Relaxed structures: Zn3SSeTe

Biaxial strain was applied to Zn3SSeTe in the (0001) plane. Positive strain is tensile. Indices refer to the conventional cell of the ordered crystal (P3m1). The atoms and the rest of the lattice relaxed, so that the only stress is the imposed one.

Zn3SSeTe (P3m1), -1.5% biaxial strain in the (0001) plane, relaxed in PBE (VASP):
{"group": "P3m1", "cell": {"a": 4.036, "c": 10.129}, "sites": [["S", "1a", 0, 0, 0.257], ["Se", "1b", "1/3", "2/3", 0.5709], ["Te", "1c", "2/3", "1/3", 0.9166], ["Zn", "1a", 0, 0, 0.0258], ["Zn", "1b", "1/3", "2/3", 0.3253], ["Zn", "1c", "2/3", "1/3", 0.6544]]}

Zn3SSeTe (P3m1), -0.75% biaxial strain in the (0001) plane, relaxed in PBE (VASP):
{"group": "P3m1", "cell": {"a": 4.066, "c": 10.083}, "sites": [["S", "1a", 0, 0, 0.2575], ["Se", "1b", "1/3", "2/3", 0.5716], ["Te", "1c", "2/3", "1/3", 0.9174], ["Zn", "1a", 0, 0, 0.025], ["Zn", "1b", "1/3", "2/3", 0.3248], ["Zn", "1c", "2/3", "1/3", 0.6538]]}

Zn3SSeTe (P3m1), +0.75% biaxial strain in the (0001) plane, relaxed in PBE (VASP):
{"group": "P3m1", "cell": {"a": 4.128, "c": 9.995}, "sites": [["S", "1a", 0, 0, 0.2583], ["Se", "1b", "1/3", "2/3", 0.5729], ["Te", "1c", "2/3", "1/3", 0.9188], ["Zn", "1a", 0, 0, 0.0234], ["Zn", "1b", "1/3", "2/3", 0.3241], ["Zn", "1c", "2/3", "1/3", 0.6525]]}

Zn3SSeTe (P3m1), +1.5% biaxial strain in the (0001) plane, relaxed in PBE (VASP):
{"group": "P3m1", "cell": {"a": 4.158, "c": 9.952}, "sites": [["S", "1a", 0, 0, 0.2587], ["Se", "1b", "1/3", "2/3", 0.5735], ["Te", "1c", "2/3", "1/3", 0.9195], ["Zn", "1a", 0, 0, 0.0226], ["Zn", "1b", "1/3", "2/3", 0.3239], ["Zn", "1c", "2/3", "1/3", 0.6519]]}

Zn3SSeTe (P3m1), +1.5% biaxial strain in the (0001) plane, other dimensions held, relaxed in PBE (VASP):
{"group": "P3m1", "cell": {"a": 4.158, "c": 10.038}, "sites": [["S", "1a", 0, 0, 0.2579], ["Se", "1b", "1/3", "2/3", 0.5731], ["Te", "1c", "2/3", "1/3", 0.9192], ["Zn", "1a", 0, 0, 0.0229], ["Zn", "1b", "1/3", "2/3", 0.3243], ["Zn", "1c", "2/3", "1/3", 0.6526]]}
